IrPtGeSi (P21/m)

The starting structure is that of PtSi (Pnma), with 1/2 of the Pt replaced by Ir and 1/2 of the Si replaced by Ge in one ordered arrangement.

VASP relaxed the cell in PBEsol, with PBE PAW potentials (Si, Ge_d, Ir, Pt), a 500 eV cutoff, Gaussian smearing of 0.1 eV. A copy was also relaxed with the machine-learned potential PET-OMat-S.

Computing times, on virtual CPUs of a shared server
Method | k-points | One run
PBEsol (VASP) | 7×10×6 | 3.8 min on 2 CPUs
PET-OMat-S | n/a | under 1 s on 1 CPU
One run is the wall time to compute the 8-atom cell from scratch, at fixed geometry with those k-points, plus any analysis of its bands, orbitals and charges, which differs between methods.

The density of states is a broadened average over interpolated bands, and can be 20% or more from the value at the Fermi level itself.

The crystal is monoclinic (P21/m). Its primitive cell in POSCAR format:
IrPtGeSi
1.0
5.4521 0 0.0294
0 3.614 0
0.0314 0 6.1649
Si Ge Ir Pt
2 2 2 2
Direct
0.2003 0.25 0.4154
0.7997 0.75 0.5846
0.6766 0.25 0.0806
0.3234 0.75 0.9194
0.5039 0.25 0.6897
0.4961 0.75 0.3103
0.0015 0.25 0.783
0.9985 0.75 0.217

Formation energy (eV/atom): PBEsol gives −0.629, PET-OMat-S gives −0.575
Volume per atom (Å³): PBEsol gives 15.18, PET-OMat-S gives 15.69
Bulk modulus (GPa): PET-OMat-S gives 177
Density of states at E_F (states/eV per atom): PBEsol gives 0.15

It has no band gap in PBEsol.

At 0 K, PET-OMat-S finds no imaginary vibration in a supercell of 64 atoms.